Relaxed structures from a DFT study of interstitial W in PbTiO3 (P4mm)

They can include metastable forms and reference structures, such as a clean host or a free molecule. Learned potentials proposed many of the starting structures, and made any amorphous part.

A periodic cell (O36Pb12Ti12W, charge +4), relaxed in r2SCAN:
61
Lattice="7.6846 -3.8423 4.4826 3.8423 7.6846 -4.4826 -3.8423 7.6846 4.4826" pbc="T T T"
O 3.955 5.815 -3.04
O 5.538 7.612 -2.457
Ti 5.858 5.636 -2.327
W 3.545 7.405 -2.054
O 2.298 6.206 -0.99
O 1.876 1.888 -0.656
O 5.68 5.573 -0.556
O 1.843 9.551 -0.643
Pb 7.482 3.875 0.015
Pb 0.101 7.665 0.05
Pb 0.079 11.412 -0.035
Pb 3.783 3.855 0.14
Pb 7.619 7.759 0.089
Pb 3.871 11.478 0.121
Pb 3.908 7.746 0.613
O 9.648 3.956 1.403
O 5.751 0.011 1.633
O 7.627 1.943 1.689
Ti 9.531 1.869 1.69
O 5.663 3.817 1.741
O 7.63 5.732 1.684
O 0.058 5.794 1.651
O 0.021 9.535 1.664
O 1.887 11.474 1.671
O 3.743 1.824 1.785
O 1.83 3.808 1.838
O 3.8 5.764 1.814
O 1.964 7.674 1.813
O 5.748 7.662 1.848
O -0.048 1.686 1.907
O 3.845 9.616 1.852
Ti 5.72 1.897 2.148
Ti 9.493 5.877 2.065
Ti 5.751 5.677 2.237
Ti 1.849 9.604 2.225
Ti 1.919 1.944 2.325
Ti 1.869 5.704 2.291
Ti 5.813 9.645 2.264
O 5.919 -1.771 3.879
O 5.762 1.824 3.917
O -1.793 5.753 3.89
O 1.827 5.735 4.05
O 5.817 5.684 3.994
O 5.778 9.598 4.042
O 1.778 9.677 3.985
O 1.981 1.977 4.09
Pb 7.62 0.035 4.473
Pb 3.753 7.617 4.541
Pb 3.876 3.806 4.59
Pb -0.028 7.713 4.562
O 5.846 0.002 6.139
O 5.815 7.66 6.131
O 5.714 3.813 6.217
O 3.845 5.753 6.156
O 3.857 1.862 6.302
O -0.006 5.777 6.264
O 1.956 3.841 6.355
Ti 5.809 5.782 6.522
Ti 5.843 1.928 6.619
Ti 1.922 5.823 6.594
Pb 3.94 4.027 8.293

A periodic cell (O36Pb12Ti12W, charge +4, atomic moments summing to 1.8 μB), relaxed in r2SCAN:
61
Lattice="7.6846 -3.8423 4.4826 3.8423 7.6846 -4.4826 -3.8423 7.6846 4.4826" pbc="T T T"
O 3.972 5.777 -3.036
Ti 5.84 5.62 -2.345
W 3.615 7.482 -2.142
O 2.367 6.273 -1.115
O 1.882 1.871 -0.663
O 1.849 9.522 -0.671
O 5.658 5.595 -0.579
Pb 7.495 3.903 0.002
Pb 0.103 7.661 0.048
Pb 0.106 11.421 -0.033
Pb 3.788 3.879 0.118
Pb 7.604 7.765 0.102
Pb 3.879 11.456 0.143
Pb 3.889 7.725 0.6
O 9.626 3.978 1.382
O 5.752 0.018 1.635
Ti 9.472 1.815 1.647
O 7.639 1.935 1.706
O 5.687 3.825 1.725
O 7.615 5.74 1.677
O 0.054 5.77 1.654
O 0.025 9.555 1.657
O 1.903 11.458 1.676
O 3.761 1.856 1.78
O 1.841 3.822 1.833
O -0.017 1.744 1.869
O 3.794 5.742 1.868
O 1.931 7.664 1.868
O 5.773 7.669 1.911
O 3.844 9.625 1.921
O 1.743 -0.038 1.973
Ti 9.468 5.862 2.047
Ti 5.699 1.908 2.147
Ti 1.94 1.982 2.311
Ti 1.863 5.708 2.315
Ti 5.744 5.69 2.265
Ti 1.857 9.594 2.26
Ti 5.786 9.616 2.296
O 5.913 -1.766 3.886
O 5.751 1.83 3.911
O -1.784 5.747 3.891
O 5.825 5.673 4.019
O 1.769 9.685 4.014
O 1.972 1.973 4.082
O 1.831 5.731 4.078
O 5.782 9.6 4.091
Pb 7.62 0.019 4.475
Pb 3.713 7.557 4.526
Pb 3.868 3.787 4.6
Pb -0.057 7.712 4.566
O 5.822 0.001 6.122
O 5.741 3.81 6.209
O 3.847 5.754 6.152
O 5.797 7.668 6.151
O 3.853 1.886 6.305
O -0.007 5.765 6.263
O 1.951 3.837 6.36
Ti 5.816 5.755 6.524
Ti 5.847 1.911 6.62
Ti 1.913 5.822 6.604
Pb 3.912 3.978 8.301

A periodic cell (O36Pb12Ti12W, charge +2), relaxed in r2SCAN:
61
Lattice="7.6846 -3.8423 4.4826 3.8423 7.6846 -4.4826 -3.8423 7.6846 4.4826" pbc="T T T"
O 3.921 5.933 -2.557
Ti 5.924 5.675 -2.347
W 4.094 7.922 -2.263
Ti 1.921 5.787 -2.187
O 5.317 9.112 -1.026
O 5.939 5.723 -0.568
O 1.913 1.937 -0.457
O 1.849 9.767 -0.527
O 1.87 5.768 -0.429
Pb 7.578 7.728 0.017
Pb 3.893 11.419 0.049
Pb 7.703 3.913 0.101
Pb 0.062 11.542 0.125
Pb 3.955 3.957 0.158
Pb 0.012 7.72 0.201
Pb 3.764 7.65 0.547
O 2.116 -0.146 1.582
O -0.155 2.082 1.604
O 5.819 0.023 1.668
Ti 1.984 1.966 1.695
O 3.916 1.956 1.688
O 5.818 3.895 1.746
O 7.683 5.776 1.695
O 1.924 11.514 1.707
O 7.765 1.981 1.76
O 1.916 3.882 1.757
O -0.02 5.761 1.768
O 5.799 7.707 1.801
O 0.015 9.645 1.834
O 3.863 9.641 1.839
O 9.788 3.932 1.917
O 3.871 5.732 1.9
O 1.86 7.713 1.939
Ti 5.789 1.967 2.126
Ti 1.886 5.712 2.247
Ti 9.495 5.926 2.18
Ti 5.809 9.639 2.222
Ti -1.857 9.67 2.209
Ti 5.807 5.771 2.262
Ti 1.928 9.649 2.284
O 5.762 -1.975 3.797
O 5.811 1.957 3.9
O -2.022 5.718 3.878
O 1.916 5.728 4.012
O 5.886 5.785 4.021
O 1.968 9.734 4.041
O 5.916 9.722 3.983
Pb 7.589 0.145 4.499
Pb 0.156 7.626 4.479
Pb 3.941 3.914 4.57
Pb 3.921 7.735 4.657
O 5.69 0.066 6.108
O 3.821 1.946 6.075
O 1.965 3.803 6.073
O 0.076 5.696 6.083
O 5.78 3.888 6.23
O 3.917 5.806 6.16
O 5.828 7.744 6.312
Ti 1.948 5.774 6.515
Ti 5.749 1.929 6.6
Pb 3.851 3.9 8.365

A periodic cell (O36Pb12Ti12W, charge +2, atomic moments summing to 1.8 μB), relaxed in r2SCAN:
61
Lattice="7.6846 -3.8423 4.4826 3.8423 7.6846 -4.4826 -3.8423 7.6846 4.4826" pbc="T T T"
O 3.882 5.846 -2.544
Ti 5.885 5.722 -2.321
Ti 1.904 5.774 -2.182
W 4.037 7.863 -2.196
O 5.346 9.117 -1.033
O 1.899 1.94 -0.466
O 5.982 5.693 -0.541
O 1.836 9.814 -0.501
O 1.839 5.736 -0.423
Pb 7.602 7.705 0.028
Pb 3.856 11.443 0.042
Pb 3.952 3.947 0.117
Pb 7.709 3.912 0.09
Pb 0.063 11.55 0.105
Pb 0.013 7.713 0.181
Pb 3.763 7.634 0.504
O 2.042 -0.121 1.484
O -0.122 2.055 1.556
O 5.808 0.021 1.656
O 3.899 1.942 1.665
Ti 1.981 1.964 1.729
O 5.794 3.881 1.73
O 7.697 5.783 1.702
O 5.769 7.693 1.746
O 1.934 11.529 1.709
O 7.733 1.955 1.753
O 1.935 3.871 1.752
O 3.867 5.749 1.834
O -0.011 5.762 1.762
O 0.007 9.625 1.82
O 3.853 9.603 1.762
O 9.705 3.899 1.933
O 1.891 7.704 1.873
Ti 5.789 1.959 2.127
Ti 1.889 5.711 2.224
Ti 5.825 5.754 2.224
Ti 9.55 5.891 2.207
Ti 5.787 9.619 2.188
Ti -1.864 9.674 2.21
Ti 1.919 9.662 2.237
O 5.756 -2.001 3.78
O 5.806 1.962 3.901
O -2.024 5.673 3.862
O 5.894 9.716 3.943
O 1.934 5.744 3.992
O 5.847 5.758 3.987
O 1.97 9.706 3.994
Pb 7.588 0.121 4.481
Pb 3.931 3.897 4.543
Pb 0.13 7.637 4.465
Pb 3.91 7.731 4.655
O 5.699 0.052 6.086
O 3.81 1.942 6.108
O 1.956 3.801 6.111
O 0.053 5.723 6.064
O 5.746 3.874 6.24
O 3.894 5.752 6.174
O 5.78 7.718 6.295
Ti 1.914 5.779 6.497
Ti 5.753 1.9 6.591
Pb 3.808 3.906 8.309

A periodic cell (O36Pb12Ti12W, atomic moments summing to 1.8 μB), relaxed in r2SCAN:
61
Lattice="7.6846 -3.8423 4.4826 3.8423 7.6846 -4.4826 -3.8423 7.6846 4.4826" pbc="T T T"
O 3.843 5.627 -2.628
W 3.837 7.67 -2.506
Ti 5.8 5.727 -2.231
O 1.881 1.924 -0.669
O 1.832 5.644 -0.492
O 5.852 5.67 -0.463
O 1.841 9.681 -0.457
Pb 0.024 3.83 0.085
Pb 7.676 3.842 0.1
Pb 0.018 7.678 0.104
Pb 7.71 7.654 0.101
Pb 3.814 11.541 0.096
Pb 0.015 11.553 0.06
Pb 3.837 3.83 0.165
Pb 3.827 7.655 0.349
O 5.739 0.014 1.621
O 3.857 1.946 1.727
O 7.666 1.874 1.668
O 5.793 3.837 1.746
O 0.006 5.731 1.699
O 7.687 5.775 1.706
O 5.797 7.684 1.745
O 0.002 9.636 1.691
O 1.949 11.529 1.709
O 2.038 0.002 1.814
O 0.002 2.028 1.843
O 1.931 3.845 1.762
O 3.848 5.734 1.809
O 1.872 7.683 1.781
O 3.84 9.619 1.751
O 9.476 3.841 1.857
Ti 5.773 9.618 2.063
Ti 5.778 1.912 2.153
Ti 9.558 1.873 2.226
Ti 1.898 5.747 2.199
Ti 5.804 5.746 2.183
Ti 1.897 9.642 2.156
Ti 1.958 1.95 2.279
Ti 9.568 5.797 2.26
O 5.806 -1.967 3.792
O -1.978 5.815 3.831
O 5.856 9.693 3.835
O 5.827 1.86 3.917
O 5.849 5.779 3.946
O 1.888 9.662 3.923
O 1.959 1.938 4.042
O 1.861 5.785 3.962
Pb 3.859 3.852 4.506
Pb 3.838 7.716 4.543
Pb -0.021 7.72 4.552
O 3.839 5.791 6.038
O 3.866 1.918 6.06
O 5.796 3.847 6.081
O 1.902 3.857 6.052
O -0.007 5.755 6.14
O 5.736 7.686 6.115
O 5.736 -0.002 6.177
Ti 5.785 1.897 6.545
Ti 1.893 5.795 6.503
Ti 5.784 5.804 6.522
Pb 3.837 3.874 8.17

A periodic cell (O36Pb12Ti12W, charge +6), relaxed in r2SCAN:
61
Lattice="7.6846 -3.8423 4.4826 3.8423 7.6846 -4.4826 -3.8423 7.6846 4.4826" pbc="T T T"
O 3.933 5.927 -3.094
Ti 5.894 5.607 -2.411
O 5.532 7.645 -2.351
O 3.823 9.36 -2.441
W 3.615 7.453 -2.071
O 2.43 6.295 -1.123
O 5.636 5.541 -0.655
O 1.793 9.525 -0.699
O 1.907 1.867 -0.625
Pb 0.096 11.372 -0.075
Pb 7.464 3.902 -0.03
Pb 0.077 7.671 0.045
Pb 3.785 3.884 0.08
Pb 7.61 7.785 0.087
Pb 3.919 11.47 0.115
Pb 3.931 7.768 0.632
O 9.758 3.935 1.379
Ti 9.417 1.765 1.577
O 7.62 5.723 1.647
O 1.882 11.466 1.629
O 5.784 0.021 1.652
O 7.644 1.964 1.743
O 5.668 3.819 1.715
O 0.057 5.809 1.692
O 0.028 9.537 1.659
O 3.763 1.816 1.796
O 1.839 3.828 1.837
O 3.806 5.776 1.791
O 1.982 7.683 1.808
O 3.861 9.637 1.848
O 5.759 7.673 1.858
Ti 9.46 5.892 2.024
Ti 5.684 1.909 2.158
Ti 5.745 5.673 2.238
Ti -1.819 5.766 2.211
Ti 1.857 9.605 2.227
Ti 1.973 2.016 2.33
Ti 1.872 5.713 2.285
Ti 5.817 9.645 2.297
O 5.74 1.837 3.924
O 5.937 -1.736 3.955
O 5.827 5.674 3.996
O -1.765 5.778 3.971
O 1.787 9.683 3.987
O 2.03 2.027 4.103
O 1.873 5.753 4.053
O 5.743 9.578 4.104
Pb 7.605 0.09 4.45
Pb 3.688 7.501 4.472
Pb 0.002 7.734 4.538
Pb 3.902 3.803 4.595
O 5.856 0.017 6.175
O 3.865 5.764 6.199
O 5.841 7.678 6.191
O 5.721 3.814 6.263
O 0.025 5.782 6.298
O 3.861 1.879 6.384
O 1.98 3.849 6.429
Ti 5.828 5.754 6.569
Ti 1.942 5.845 6.665
Pb 3.95 3.987 8.247

A periodic cell (O36Pb12Ti12W, charge +1, atomic moments summing to 0.9 μB), relaxed in r2SCAN:
61
Lattice="7.6846 -3.8423 4.4826 3.8423 7.6846 -4.4826 -3.8423 7.6846 4.4826" pbc="T T T"
O 3.835 5.603 -2.648
W 3.831 7.65 -2.514
Ti 5.793 5.696 -2.26
O 1.884 1.921 -0.667
O 1.843 5.639 -0.529
O 5.841 5.66 -0.491
O 1.863 9.679 -0.487
Pb 0.017 11.537 0.039
Pb 0.016 3.844 0.058
Pb 7.637 3.847 0.083
Pb 3.84 3.86 0.139
Pb 0.019 7.669 0.1
Pb 7.702 7.667 0.101
Pb 3.83 11.53 0.1
Pb 3.829 7.661 0.401
O 5.74 0.02 1.625
O 3.846 1.939 1.731
O 7.665 1.885 1.666
O 5.785 3.839 1.736
O 0.011 5.737 1.699
O 7.697 5.76 1.707
O 0.011 9.629 1.689
O 1.956 11.515 1.706
O 1.944 0.022 1.835
O 0.019 2.011 1.819
O 1.93 3.865 1.764
O 3.846 5.739 1.826
O 1.875 7.686 1.8
O 5.803 7.679 1.762
O 3.843 9.612 1.782
O 9.55 3.83 1.885
Ti 5.779 1.916 2.148
Ti 5.774 9.615 2.101
Ti 9.55 1.829 2.189
Ti 5.806 5.739 2.194
Ti 1.893 5.765 2.218
Ti 9.573 5.826 2.235
Ti 1.895 9.642 2.176
Ti 1.982 2.016 2.25
O 5.808 -1.956 3.8
O -1.974 5.816 3.842
O 5.825 1.865 3.914
O 1.874 9.67 3.945
O 5.868 9.69 3.869
O 1.949 1.947 4.009
O 1.847 5.793 3.981
O 5.853 5.76 3.956
Pb 3.863 3.849 4.511
Pb 0.013 7.723 4.536
Pb 3.83 7.696 4.543
O 3.862 1.924 6.082
O 5.793 3.842 6.093
O 1.902 3.852 6.088
O -0.022 5.776 6.146
O 3.834 5.777 6.057
O 5.725 7.665 6.097
O 5.74 0.002 6.171
Ti 1.882 5.802 6.511
Ti 5.796 5.796 6.523
Ti 5.792 1.902 6.558
Pb 3.843 3.893 8.121

A periodic cell (O36Pb12Ti12W, charge +1, atomic moments summing to 2.7 μB), relaxed in r2SCAN:
61
Lattice="7.6846 -3.8423 4.4826 3.8423 7.6846 -4.4826 -3.8423 7.6846 4.4826" pbc="T T T"
O 3.837 5.628 -2.629
W 3.84 7.675 -2.484
Ti 5.808 5.712 -2.265
O 1.864 1.906 -0.642
O 1.817 5.654 -0.502
O 5.866 5.659 -0.502
O 1.825 9.688 -0.482
Pb 0.02 3.839 0.085
Pb 3.851 3.842 0.137
Pb 7.665 3.842 0.086
Pb 0.012 7.675 0.105
Pb 7.699 7.661 0.093
Pb 3.824 11.525 0.085
Pb 0.007 11.55 0.056
Pb 3.828 7.648 0.351
O 5.746 0.012 1.646
O 3.864 1.947 1.707
O 7.66 1.88 1.676
O 5.782 3.842 1.74
O 1.951 3.858 1.749
O 0.008 5.754 1.725
O 3.854 5.769 1.742
O 7.681 5.787 1.701
O 1.921 7.679 1.72
O 5.766 7.678 1.695
O 0.001 9.61 1.704
O 3.839 9.588 1.687
O 1.953 11.513 1.688
O 2.044 0.003 1.838
O 0.01 2.039 1.859
O 9.477 3.842 1.858
Ti 1.894 9.638 2.137
Ti 5.766 9.607 2.063
Ti 5.774 1.919 2.162
Ti 9.546 1.87 2.219
Ti 1.9 5.741 2.186
Ti 5.808 5.736 2.173
Ti 9.562 5.808 2.241
Ti 1.978 1.964 2.26
O 5.807 -1.965 3.821
O 5.839 9.679 3.833
O 5.807 1.885 3.93
O -1.983 5.811 3.867
O 5.825 5.771 3.939
O 1.913 9.639 3.903
O 2.001 1.972 4.023
O 1.901 5.781 3.951
Pb 3.866 3.852 4.496
Pb -0.01 7.724 4.553
Pb 3.824 7.711 4.557
O 3.854 1.944 6.143
O 1.935 3.848 6.136
O 0.001 5.742 6.132
O 3.835 5.745 6.125
O 5.724 7.68 6.129
O 5.732 0.011 6.181
O 5.749 3.847 6.157
Ti 1.882 5.804 6.528
Ti 5.79 5.811 6.548
Ti 5.79 1.895 6.581
Pb 3.827 3.889 8.118

A periodic cell (O36Pb12Ti12W, charge +3, atomic moments summing to 0.9 μB), relaxed in r2SCAN:
61
Lattice="7.6846 -3.8423 4.4826 3.8423 7.6846 -4.4826 -3.8423 7.6846 4.4826" pbc="T T T"
O 3.972 5.706 -3.006
Ti 5.815 5.638 -2.323
W 3.59 7.459 -2.147
O 2.346 6.272 -1.035
O 1.868 1.878 -0.671
O 1.855 9.531 -0.644
O 5.671 5.6 -0.55
Pb 7.496 3.888 0.012
Pb 0.091 11.422 -0.02
Pb 3.778 3.865 0.143
Pb 0.113 7.65 0.056
Pb 7.618 7.749 0.108
Pb 3.857 11.464 0.15
Pb 3.886 7.719 0.586
O 9.569 3.987 1.399
O 5.741 0.013 1.631
O 7.637 1.933 1.688
Ti 9.552 1.892 1.677
O 5.683 3.828 1.733
O 0.056 5.767 1.656
O 7.617 5.752 1.689
O 0.027 9.55 1.661
O 1.917 11.453 1.688
O -0.026 1.753 1.833
O 3.761 1.862 1.78
O 1.845 3.817 1.839
O 1.753 -0.046 1.942
O 3.795 5.743 1.865
O 1.932 7.662 1.858
O 5.773 7.67 1.902
O 3.844 9.617 1.917
Ti 5.732 1.903 2.147
Ti 9.484 5.851 2.067
Ti 1.922 1.951 2.314
Ti 1.868 5.705 2.319
Ti 5.75 5.694 2.259
Ti 1.859 9.598 2.255
Ti 5.788 9.618 2.274
O 5.913 -1.782 3.861
O 5.766 1.826 3.915
O -1.805 5.754 3.876
O 5.827 5.678 4.015
O 1.769 9.682 4.012
O 1.963 1.956 4.084
O 1.821 5.728 4.079
O 5.805 9.62 4.059
Pb 7.63 0.007 4.485
Pb 3.872 3.793 4.586
Pb 3.761 7.619 4.569
Pb -0.062 7.715 4.577
O 5.819 -0.001 6.117
O 3.842 5.746 6.137
O 5.793 7.666 6.134
O 5.74 3.813 6.194
O -0.017 5.756 6.248
O 3.857 1.886 6.272
O 1.949 3.835 6.324
Ti 5.811 5.785 6.511
Ti 5.841 1.917 6.606
Ti 1.903 5.816 6.577
Pb 3.912 3.989 8.308

A periodic cell (O36Pb12Ti12W, charge +3, atomic moments summing to 2.7 μB), relaxed in r2SCAN:
61
Lattice="7.6846 -3.8423 4.4826 3.8423 7.6846 -4.4826 -3.8423 7.6846 4.4826" pbc="T T T"
O 3.977 5.699 -2.98
Ti 5.812 5.641 -2.282
W 3.674 7.52 -2.229
O 2.375 6.261 -1.121
O 1.848 1.854 -0.66
O 1.796 9.612 -0.557
O 5.714 5.588 -0.508
Pb 7.529 3.91 0.029
Pb 0.103 11.439 -0.012
Pb 3.809 3.885 0.11
Pb 0.096 7.664 0.054
Pb 7.625 7.732 0.137
Pb 3.855 11.47 0.161
Pb 3.877 7.717 0.518
O 9.553 3.987 1.46
O 5.744 0.011 1.63
O 0.053 5.76 1.646
Ti 9.486 1.825 1.692
O 7.631 1.916 1.705
O 5.694 3.822 1.738
O 7.613 5.766 1.711
O 0.009 9.561 1.686
O 1.927 11.459 1.707
O 3.782 1.874 1.756
O 1.87 3.836 1.8
O 3.795 5.75 1.826
O 1.924 7.661 1.825
O 1.814 -0.019 1.938
O -0.008 1.816 1.888
O 5.758 7.68 1.893
O 3.85 9.612 1.905
Ti 5.714 1.904 2.15
Ti 5.752 5.7 2.25
Ti 9.494 5.825 2.15
Ti 1.864 9.602 2.242
Ti 1.964 1.996 2.294
Ti 1.872 5.72 2.294
Ti 5.769 9.602 2.296
O 5.907 -1.803 3.855
O 5.751 1.824 3.917
O -1.802 5.742 3.869
O 5.81 5.683 4.007
O 1.791 9.666 3.997
O 1.99 1.98 4.058
O 1.838 5.738 4.058
O 5.789 9.622 4.096
Pb 7.605 -0.02 4.498
Pb 3.725 7.577 4.531
Pb 3.865 3.783 4.589
Pb -0.071 7.703 4.572
O 5.804 -0.014 6.12
O 3.836 5.74 6.132
O 5.742 3.804 6.191
O -0.016 5.753 6.237
O 5.755 7.656 6.154
O 3.846 1.888 6.293
O 1.946 3.825 6.328
Ti 5.803 5.756 6.525
Ti 5.84 1.895 6.6
Ti 1.893 5.81 6.574
Pb 3.885 3.959 8.256

A periodic cell (O36Pb12Ti12W, charge +5, atomic moments summing to 0.9 μB), relaxed in r2SCAN:
61
Lattice="7.6846 -3.8423 4.4826 3.8423 7.6846 -4.4826 -3.8423 7.6846 4.4826" pbc="T T T"
O 3.95 5.872 -3.052
O 3.81 9.377 -2.538
Ti 5.869 5.627 -2.35
O 5.543 7.63 -2.421
W 3.588 7.445 -2.066
O 2.343 6.232 -1.084
O 1.884 1.874 -0.652
O 1.836 9.541 -0.664
O 5.668 5.569 -0.583
Pb 7.478 3.894 -0.002
Pb 0.094 7.671 0.037
Pb 0.095 11.401 -0.047
Pb 3.784 3.867 0.104
Pb 7.603 7.774 0.09
Pb 3.889 11.465 0.125
Pb 3.91 7.75 0.626
O 9.7 3.946 1.398
O 5.763 0.013 1.638
Ti 9.449 1.795 1.645
O 7.633 1.94 1.712
O 5.669 3.812 1.73
O 7.626 5.726 1.674
O 0.054 5.798 1.659
O 0.018 9.537 1.66
O 1.88 11.475 1.662
O 3.748 1.823 1.783
O 1.834 3.818 1.828
O 3.799 5.766 1.805
O 1.967 7.675 1.812
O 5.744 7.666 1.862
O 3.849 9.616 1.861
Ti 5.681 1.899 2.147
Ti 9.479 5.878 2.05
Ti 5.747 5.671 2.242
Ti -1.839 5.761 2.152
Ti 1.847 9.605 2.228
Ti 1.94 1.981 2.325
Ti 1.863 5.705 2.287
Ti 5.813 9.645 2.29
O 5.919 -1.759 3.908
O 5.741 1.828 3.913
O -1.781 5.749 3.908
O 5.812 5.675 3.997
O 1.78 9.675 3.986
O 1.997 2.001 4.09
O 1.838 5.742 4.05
O 5.768 9.591 4.086
Pb 7.609 0.048 4.46
Pb 3.702 7.541 4.491
Pb 3.874 3.795 4.603
Pb -0.027 7.715 4.551
O 5.846 0.002 6.146
O 5.717 3.808 6.229
O 3.848 5.761 6.165
O 5.814 7.666 6.151
O 3.851 1.861 6.34
O 0.002 5.78 6.277
O 1.957 3.839 6.392
Ti 5.812 5.749 6.534
Ti 1.928 5.825 6.623
Pb 3.928 4.001 8.282

A periodic cell (O36Pb12Ti12W, charge +6), relaxed in r2SCAN:
61
Lattice="7.6846 -3.8423 4.4826 3.8423 7.6846 -4.4826 -3.8423 7.6846 4.4826" pbc="T T T"
O 3.775 5.768 -2.819
Ti 5.752 5.758 -2.355
Ti 1.935 5.756 -2.212
Pb 3.907 7.68 -0.701
O 5.638 5.685 -0.597
O 1.939 1.873 -0.46
O 2.113 5.672 -0.463
O 1.74 9.649 -0.482
Pb 7.701 3.686 0.03
Pb 3.796 3.761 -0.044
Pb 0.04 0.078 0.122
Pb -0.016 3.783 0.166
O 3.843 9.456 1.175
O 2.165 7.631 1.549
O 5.514 7.618 1.504
Ti 1.801 9.76 1.645
Ti 5.88 9.76 1.624
O 1.907 11.57 1.6
O 3.879 1.874 1.731
O 5.696 3.829 1.7
O 2.058 3.862 1.73
O 0.007 5.78 1.694
O 7.677 5.827 1.67
O 1.858 0.023 1.8
O 7.662 1.892 1.784
O 9.57 3.834 1.848
O -0.006 9.55 1.808
O 5.761 -0.008 1.883
O 0.014 1.938 1.858
Ti 1.831 5.703 2.147
Ti 5.874 5.661 2.12
Ti 2.023 1.951 2.204
Ti 9.559 5.793 2.197
Ti 5.717 1.943 2.289
O 3.854 6.075 2.33
Ti -1.901 9.533 2.257
W 3.85 8.001 2.456
O 2.526 9.294 3.338
O 5.211 9.206 3.354
O 5.985 5.695 3.893
O -1.859 5.841 3.898
O 1.717 5.781 3.914
O 5.708 -1.978 4.026
O 2.074 1.956 4.006
O 5.702 2.003 4.04
Pb -0.057 4.073 4.355
Pb 7.476 7.822 4.404
Pb 3.963 -0.093 4.481
Pb 7.598 3.816 4.486
Pb 3.949 4.036 4.479
Pb 0.01 7.653 4.574
Pb 3.786 7.575 5.143
O 5.776 0 6.213
O 3.831 1.864 6.247
O 1.847 3.874 6.183
O 5.74 3.855 6.177
O -0.03 5.796 6.239
O 3.817 5.705 6.335
O 5.754 7.65 6.251
Ti 5.755 1.95 6.606
Ti 1.828 5.728 6.75

A periodic cell (O36Pb12Ti12W, charge +4), relaxed in r2SCAN:
61
Lattice="7.6846 -3.8423 4.4826 3.8423 7.6846 -4.4826 -3.8423 7.6846 4.4826" pbc="T T T"
O 3.803 5.546 -2.639
Ti 5.798 5.764 -2.385
Ti 1.925 9.492 -2.228
O 5.766 5.605 -0.622
O 1.816 5.776 -0.521
O 1.976 9.454 -0.448
Pb 7.558 3.822 0.138
Pb 11.41 3.817 0.061
Pb 3.921 7.461 0.082
Pb 7.669 7.532 0.13
Pb -0.051 3.723 0.165
Pb 3.746 3.814 0.581
O -0.083 9.569 1.35
O 1.774 11.53 1.414
O 1.852 -0.057 1.731
O 5.679 -0.007 1.683
O 7.6 1.875 1.749
O 9.588 3.779 1.727
O -0.024 5.681 1.697
O 1.853 7.605 1.741
Ti 1.958 9.484 1.749
O 3.809 9.571 1.739
O -0.031 1.838 1.753
O 3.77 1.865 1.824
O 3.788 5.708 1.85
O 5.724 7.572 1.787
O 1.855 3.759 1.907
O 5.655 3.774 1.862
O 7.635 5.647 1.878
Ti 5.699 9.596 2.09
Ti 9.536 1.905 2.196
Ti 1.831 5.738 2.239
Ti 1.839 1.804 2.307
Ti 5.732 1.806 2.302
Ti 5.727 5.726 2.337
Ti 0.076 11.258 2.375
O 1.376 9.983 3.436
O -1.989 9.353 3.717
O -2.004 5.801 3.81
Pb 7.733 7.899 3.816
O 5.741 -1.993 3.872
O 5.784 9.552 3.871
O 1.849 5.779 4
O 5.766 1.734 4.067
O 1.852 1.778 4.066
O 5.615 5.836 4.109
Pb 7.729 3.62 4.409
Pb 3.716 3.731 4.535
Pb 0.004 3.874 4.481
Pb 3.72 7.693 4.513
Pb -0.038 7.692 4.572
O 5.713 3.779 6.043
O 1.921 3.804 6.144
O -0.03 5.683 6.143
O 3.806 5.809 6.115
O 3.795 1.792 6.189
O 5.705 -0.112 6.3
O 5.787 7.659 6.328
W 5.737 5.687 6.433
Ti 5.76 1.903 6.511
Ti 1.884 5.724 6.587

A periodic cell (O36Pb12Ti12W, charge +4, atomic moments summing to 1.8 μB), relaxed in r2SCAN:
61
Lattice="7.6846 -3.8423 4.4826 3.8423 7.6846 -4.4826 -3.8423 7.6846 4.4826" pbc="T T T"
O 3.823 5.586 -2.607
Ti 5.814 5.81 -2.377
Ti 1.914 9.496 -2.216
O 5.81 5.668 -0.605
O 1.793 5.741 -0.55
O 1.945 9.472 -0.434
Pb 7.551 3.828 0.122
Pb 11.395 3.808 0.071
Pb 3.911 7.46 0.091
Pb 7.663 7.524 0.139
Pb -0.06 3.733 0.172
Pb 3.755 3.794 0.574
O -0.117 9.559 1.425
O 1.834 11.561 1.45
O 1.857 -0.033 1.702
O 5.694 -0.01 1.663
O 7.613 1.85 1.719
O 9.585 3.77 1.73
O -0.04 5.695 1.706
O 1.852 7.592 1.716
O -0.045 1.828 1.767
O 3.772 1.859 1.849
O 5.734 7.576 1.787
Ti 1.965 9.474 1.789
O 3.819 9.553 1.75
O 1.835 3.758 1.927
O 5.683 3.768 1.855
O 7.643 5.647 1.865
O 3.792 5.711 1.857
Ti 5.711 9.588 2.093
Ti 9.517 1.904 2.174
Ti 1.827 5.73 2.241
Ti 1.828 1.814 2.31
Ti 5.735 1.803 2.29
Ti 5.725 5.718 2.323
Ti 0.139 11.311 2.363
O 1.448 9.923 3.48
O -1.954 9.441 3.691
O -2.019 5.795 3.821
O 5.733 -1.996 3.855
Pb 7.685 7.841 3.906
O 5.809 9.554 3.877
O 5.786 1.739 4.049
O 1.84 5.791 3.998
O 1.847 1.773 4.069
O 5.627 5.816 4.094
Pb 7.726 3.622 4.428
Pb 3.687 3.681 4.503
Pb -0.02 3.874 4.482
Pb -0.027 7.715 4.548
Pb 3.711 7.703 4.475
O 1.911 3.803 6.136
O 5.68 3.782 6.053
O -0.027 5.711 6.129
O 3.794 5.787 6.09
O 3.796 1.815 6.158
O 5.713 -0.113 6.305
O 5.813 7.631 6.276
W 5.679 5.663 6.402
Ti 5.739 1.869 6.535
Ti 1.858 5.724 6.574
